Relaxed structures: Cs2Sn2Br3I3

A uniaxial stress strained Cs2Sn2Br3I3 along [100]. Positive strain is tensile. Indices refer to the conventional cell of the ordered crystal (Cmmm). The atoms and the rest of the lattice relaxed, so that the only stress is the imposed one.

Cs2Sn2Br3I3 (Cmmm), unstable to distortion according to a learned potential, relaxed in PBEsol:
{"group": "Cmmm", "cell": {"a": 11.959, "b": 12.352, "c": 5.735}, "sites": [["Br", "2b", 0, 0.5, 0], ["Br", "4h", 0.2267, 0.5, 0.5], ["Cs", "4j", 0, 0.2807, 0.5], ["I", "2a", 0, 0, 0], ["I", "4e", 0.25, 0.25, 0], ["Sn", "4g", 0.2441, 0.5, 0]]}

Cs2Sn2Br3I3 (Cmmm), -0.5% uniaxial strain along [100], relaxed in PBEsol:
{"group": "Cmmm", "cell": {"a": 11.9, "b": 12.357, "c": 5.74}, "sites": [["Br", "2b", 0, 0.5, 0], ["Br", "4h", 0.2273, 0.5, 0.5], ["Cs", "4j", 0, 0.2801, 0.5], ["I", "2a", 0, 0, 0], ["I", "4e", 0.25, 0.25, 0], ["Sn", "4g", 0.244, 0.5, 0]]}

Cs2Sn2Br3I3 (Cmmm), -1% uniaxial strain along [100], relaxed in PBEsol:
{"group": "Cmmm", "cell": {"a": 11.84, "b": 12.363, "c": 5.744}, "sites": [["Br", "2b", 0, 0.5, 0], ["Br", "4h", 0.2278, 0.5, 0.5], ["Cs", "4j", 0, 0.2796, 0.5], ["I", "2a", 0, 0, 0], ["I", "4e", 0.25, 0.25, 0], ["Sn", "4g", 0.2439, 0.5, 0]]}

Cs2Sn2Br3I3 (Cmmm), -1.5% uniaxial strain along [100], relaxed in PBEsol:
{"group": "Cmmm", "cell": {"a": 11.78, "b": 12.368, "c": 5.748}, "sites": [["Br", "2b", 0, 0.5, 0], ["Br", "4h", 0.2283, 0.5, 0.5], ["Cs", "4j", 0, 0.2791, 0.5], ["I", "2a", 0, 0, 0], ["I", "4e", 0.25, 0.25, 0], ["Sn", "4g", 0.2438, 0.5, 0]]}

Cs2Sn2Br3I3 (Cmmm), -1.5% uniaxial strain along [100], other dimensions held, relaxed in PBEsol:
{"group": "Cmmm", "cell": {"a": 11.78, "b": 12.352, "c": 5.735}, "sites": [["Br", "2b", 0, 0.5, 0], ["Br", "4h", 0.2284, 0.5, 0.5], ["Cs", "4j", 0, 0.2784, 0.5], ["I", "2a", 0, 0, 0], ["I", "4e", 0.25, 0.25, 0], ["Sn", "4g", 0.2438, 0.5, 0]]}
